Relaxed structures: InGaAl2O6

In InGaAl2O6, every O atom was replaced by S or Se. Each began in the structure of InGaAl2O6, and the atoms and the lattice relaxed within its symmetry.

InGaAl2S6 (R3), relaxed in PBE (VASP):
{"group": "R3", "cell": {"a": 6.261, "c": 16.883}, "sites": [["Al", "3a", 0, 0, 0.1468], ["Al", "3a", 0, 0, 0.3499], ["Ga", "3a", 0, 0, 0.6508], ["In", "3a", 0, 0, 0.8566], ["S", "9b", 0.0036, 0.3184, 0.7475], ["S", "9b", 0.0213, 0.7227, 0.2511]]}
